Crystal record: MnCo3Ge2 (Pnma)

The starting structure is that of MnPd3Ge2 (Pnma), with Pd replaced by Co.

Method
VASP relaxed the atoms and the lattice in PBE, with PBE PAW potentials (Mn_pv, Co, Ge_d), a 520 eV cutoff, Gaussian smearing of 0.1 eV and 4×9×2 k-points along the computed cell's own vectors. The spins are collinear and spin–orbit coupling is left out, so no moment has an orbital part. An atom's moment is the part within a sphere round it, so the atoms' moments needn't add up to the cell's. In a test, such moments on V to Ni lay typically 0.2 to 0.4 μB from measured ordered moments.

Computing times, on virtual CPUs of a shared server
Method | k-points | Work | Runs | Total CPU time
PBE (VASP) | 4×9×2 | 1 cell of 24 atoms, relaxed | 2 | 3.8 h
A total includes any relaxation, mostly from another method's geometry, and further runs for band edges, spin states, other properties or references, whose cells and meshes can differ.

The PBE formation energy is against the pure elements, each relaxed by the same method, and has no fitted corrections. In a test on known compounds, such values lay typically 0.05 eV per atom from measured enthalpies, and over 0.18 in one case of ten. It doesn't show whether the crystal is stable against other compounds.

Structure
The crystal is orthorhombic (Pnma). Its 24-atom cell in JSON:
{"lattice_angstrom": [[6.6054, 0.0, 0.0], [0.0, 2.8971, 0.0], [0.0, 0.0, 15.5313]], "species": ["Mn", "Mn", "Mn", "Mn", "Co", "Co", "Co", "Co", "Co", "Co", "Co", "Co", "Co", "Co", "Co", "Co", "Ge", "Ge", "Ge", "Ge", "Ge", "Ge", "Ge", "Ge"], "fractional": [[0.5291, 0.75, 0.2033], [0.0291, 0.75, 0.2967], [0.4709, 0.25, 0.7967], [0.9709, 0.25, 0.7033], [0.9599, 0.25, 0.428], [0.4599, 0.25, 0.072], [0.0401, 0.75, 0.572], [0.5401, 0.75, 0.928], [0.8458, 0.25, 0.172], [0.3458, 0.25, 0.328], [0.1542, 0.75, 0.828], [0.6542, 0.75, 0.672], [0.6101, 0.75, 0.4354], [0.1101, 0.75, 0.0646], [0.3899, 0.25, 0.5646], [0.8899, 0.25, 0.9354], [0.751, 0.75, 0.0531], [0.251, 0.75, 0.4469], [0.249, 0.25, 0.9469], [0.749, 0.25, 0.5531], [0.7077, 0.25, 0.3169], [0.2077, 0.25, 0.1831], [0.2923, 0.75, 0.6831], [0.7923, 0.75, 0.8169]]}

Spin moments in μB, in the same order of atoms:
PBE: 3.15 3.15 3.15 3.15 1.00 1.00 1.00 1.00 1.01 1.01 1.01 1.01 0.88 0.88 0.88 0.88 −0.05 −0.05 −0.05 −0.05 −0.07 −0.07 −0.07 −0.07

Results
Property | Method and value
Net spin moment of the 24-atom cell | PBE gives 23.71 μB
Formation energy | PBE gives −0.135 eV/atom
Volume | PBE gives 12.38 Å³ per atom

In PBE the state given has parallel spins, and no gap or one of under 0.1 eV. Its spins started with sizes of 4 μB on Mn and 2.5 μB on Co. The crystal was relaxed from a start with parallel spins. No other order was tried, so the true one is left open. The relaxation kept the symmetry of the atoms and their starting spins. Any distortions of under 0.02 Å were then averaged out.